Relaxed structures: SnSiO4

The amount of Ga in SnSiO4 was varied, by putting it in place of one Si atom in cells of 48 and 24 atoms. In each cell the atoms and the lattice relaxed.

Ga substituting for Si in SnSiO4 (Cmmm), 12.5% Ga, relaxed in PBE:
{"group": "Fmmm", "cell": {"a": 11.994, "b": 12.741, "c": 13.039}, "sites": [["Ga", "4b", 0, 0, 0.5], ["O", "8h", 0, 0.1381, 0], ["O", "8h", 0, 0.1492, 0.5], ["O", "16k", 0.25, 0.1111, 0.25], ["O", "16m", 0, 0.1089, 0.253], ["O", "16n", 0.1234, 0, 0.0882], ["O", "16n", 0.1399, 0, 0.4082], ["O", "16o", 0.2494, 0.1416, 0], ["O", "32p", 0.1246, 0.2486, 0.1622], ["Si", "4a", 0, 0, 0], ["Si", "8c", 0, 0.25, 0.25], ["Si", "8f", 0.25, 0.25, 0.25], ["Si", "8g", 0.2481, 0, 0], ["Sn", "16n", 0.126, 0, 0.2499], ["Sn", "16o", 0.1252, 0.248, 0]]}

Ga substituting for Si in SnSiO4 (Cmmm), 25% Ga, relaxed in PBE:
{"group": "Immm", "cell": {"a": 6.417, "b": 6.54, "c": 12.078}, "sites": [["Ga", "2d", 0, 0.5, 0], ["O", "4e", 0.2151, 0, 0], ["O", "4f", 0.2069, 0, 0.5], ["O", "8l", 0, 0.3167, 0.1413], ["O", "8l", 0, 0.3256, 0.3775], ["O", "8m", 0.2193, 0, 0.2496], ["Si", "2b", 0, 0.5, 0.5], ["Si", "4j", 0, 0.5, 0.2536], ["Sn", "4i", 0, 0, 0.1266], ["Sn", "4i", 0, 0, 0.3744]]}
